Relaxed structures: TiTe2

One point defect at a time was put into TiTe2: Ti vacancy; Te vacancy; H interstitial. The perfect cell has 27 atoms. Its lattice was held, and the atoms relaxed.

A neutral Ti vacancy in TiTe2 (P-3m1), 27-atom cell, relaxed in r2SCAN+D3(BJ) (VASP):
{"group": "R-3m", "cell": {"a": 11.344, "c": 19.642}, "sites": [["Te", "18h", 0.108, 0.554, 0.5846], ["Te", "18h", 0.1095, 0.219, 0.246], ["Te", "18h", 0.1109, 0.2219, 0.5802], ["Ti", "6c", 0, 0, 0.3338], ["Ti", "18f", 0, 0.3347, 0]]}

A neutral Ti vacancy in TiTe2 (P-3m1), 27-atom cell, relaxed in rev-vdW-DF2 (VASP):
{"group": "R-3m", "cell": {"a": 11.258, "c": 19.563}, "sites": [["Te", "18h", 0.1096, 0.2192, 0.2441], ["Te", "18h", 0.1101, 0.5551, 0.5832], ["Te", "18h", 0.1109, 0.2218, 0.5786], ["Ti", "6c", 0, 0, 0.3334], ["Ti", "18f", 0, 0.3357, 0]]}

A neutral Te vacancy in TiTe2 (P-3m1), 27-atom cell, relaxed in r2SCAN+D3(BJ) (VASP):
{"group": "R3m", "cell": {"a": 11.344, "c": 19.642}, "sites": [["Te", "3a", 0, 0, 0.3572], ["Te", "3a", 0, 0, 0.6896], ["Te", "9b", 0.105, 0.21, 0.8684], ["Te", "9b", 0.1084, 0.2167, 0.1929], ["Te", "9b", 0.111, 0.2221, 0.5295], ["Te", "18c", 0.0054, 0.3365, 0.6912], ["Ti", "9b", 0.2075, 0.4151, 0.785], ["Ti", "9b", 0.2218, 0.4436, 0.4415], ["Ti", "9b", 0.2221, 0.111, 0.4436]]}

A neutral Te vacancy in TiTe2 (P-3m1), 27-atom cell, relaxed in rev-vdW-DF2 (VASP):
{"group": "R3m", "cell": {"a": 11.258, "c": 19.563}, "sites": [["Te", "3a", 0, 0, 0.0208], ["Te", "3a", 0, 0, 0.6893], ["Te", "9b", 0.1056, 0.2112, 0.2035], ["Te", "9b", 0.1085, 0.217, 0.5288], ["Te", "9b", 0.1109, 0.2219, 0.8642], ["Te", "18c", 0.0048, 0.3354, 0.0224], ["Ti", "9b", 0.2081, 0.4163, 0.1176], ["Ti", "9b", 0.2212, 0.4424, 0.4434], ["Ti", "9b", 0.2218, 0.1109, 0.1087]]}

A neutral H interstitial in TiTe2 (P-3m1), 27-atom cell, relaxed in r2SCAN+D3(BJ) (VASP):
{"group": "R3m", "cell": {"a": 11.344, "c": 19.642}, "sites": [["H", "3a", 0, 0, 0.1958], ["Te", "3a", 0, 0, 0.32], ["Te", "3a", 0, 0, 0.637], ["Te", "3a", 0, 0, 0.9692], ["Te", "9b", 0.2185, 0.4371, 0.7934], ["Te", "9b", 0.2185, 0.4371, 0.1344], ["Te", "9b", 0.2216, 0.4433, 0.4647], ["Te", "18c", 0.0006, 0.3298, 0.3018], ["Ti", "9b", 0.0985, 0.1971, 0.2171], ["Ti", "9b", 0.1095, 0.5548, 0.5507], ["Ti", "9b", 0.111, 0.2219, 0.5506]]}

A neutral H interstitial in TiTe2 (P-3m1), 27-atom cell, relaxed in rev-vdW-DF2 (VASP):
{"group": "R3m", "cell": {"a": 11.258, "c": 19.563}, "sites": [["H", "3a", 0, 0, 0.2052], ["Te", "3a", 0, 0, 0.3305], ["Te", "3a", 0, 0, 0.6476], ["Te", "3a", 0, 0, 0.9797], ["Te", "9b", 0.2187, 0.4374, 0.1416], ["Te", "9b", 0.2188, 0.4375, 0.8004], ["Te", "9b", 0.2218, 0.4435, 0.4716], ["Te", "18c", 0.0007, 0.3301, 0.3126], ["Ti", "9b", 0.0988, 0.1976, 0.2263], ["Ti", "9b", 0.1092, 0.5546, 0.5593], ["Ti", "9b", 0.1111, 0.5556, 0.2262]]}
